Relaxed structures: MgCd2ZnO4

Biaxial strain was applied to MgCd2ZnO4 in the (0001) plane. Positive strain is tensile. Indices refer to the conventional cell of the ordered crystal (P3m1). The atoms and the rest of the lattice relaxed, so that the only stress is the imposed one.

MgCd2ZnO4 (P3m1), -1.5% biaxial strain in the (0001) plane, relaxed in PBEsol (VASP):
{"group": "P3m1", "cell": {"a": 3.345, "c": 11.376}, "sites": [["Cd", "1a", 0, 0, 0.744], ["Cd", "1c", "2/3", "1/3", 0.0199], ["Mg", "1a", 0, 0, 0.2635], ["O", "1a", 0, 0, 0.4358], ["O", "1a", 0, 0, 0.9348], ["O", "1c", "2/3", "1/3", 0.2129], ["O", "1c", "2/3", "1/3", 0.66], ["Zn", "1c", "2/3", "1/3", 0.4897]]}

MgCd2ZnO4 (P3m1), -3% biaxial strain in the (0001) plane, relaxed in PBEsol (VASP):
{"group": "P3m1", "cell": {"a": 3.294, "c": 11.529}, "sites": [["Cd", "1a", 0, 0, 0.7462], ["Cd", "1c", "2/3", "1/3", 0.0219], ["Mg", "1a", 0, 0, 0.2643], ["O", "1a", 0, 0, 0.4341], ["O", "1a", 0, 0, 0.9333], ["O", "1c", "2/3", "1/3", 0.2115], ["O", "1c", "2/3", "1/3", 0.6584], ["Zn", "1c", "2/3", "1/3", 0.4909]]}

MgCd2ZnO4 (P3m1), -4.5% biaxial strain in the (0001) plane, relaxed in PBEsol (VASP):
{"group": "P3m1", "cell": {"a": 3.243, "c": 11.671}, "sites": [["Cd", "1a", 0, 0, 0.7482], ["Cd", "1c", "2/3", "1/3", 0.0238], ["Mg", "1a", 0, 0, 0.2651], ["O", "1a", 0, 0, 0.4323], ["O", "1a", 0, 0, 0.932], ["O", "1c", "2/3", "1/3", 0.2101], ["O", "1c", "2/3", "1/3", 0.6569], ["Zn", "1c", "2/3", "1/3", 0.4923]]}

MgCd2ZnO4 (P3m1), -4.5% biaxial strain in the (0001) plane, other dimensions held, relaxed in PBEsol (VASP):
{"group": "P3m1", "cell": {"a": 3.243, "c": 11.213}, "sites": [["Cd", "1a", 0, 0, 0.7459], ["Cd", "1c", "2/3", "1/3", 0.0233], ["Mg", "1a", 0, 0, 0.2638], ["O", "1a", 0, 0, 0.4343], ["O", "1a", 0, 0, 0.9337], ["O", "1c", "2/3", "1/3", 0.2138], ["O", "1c", "2/3", "1/3", 0.6572], ["Zn", "1c", "2/3", "1/3", 0.4885]]}
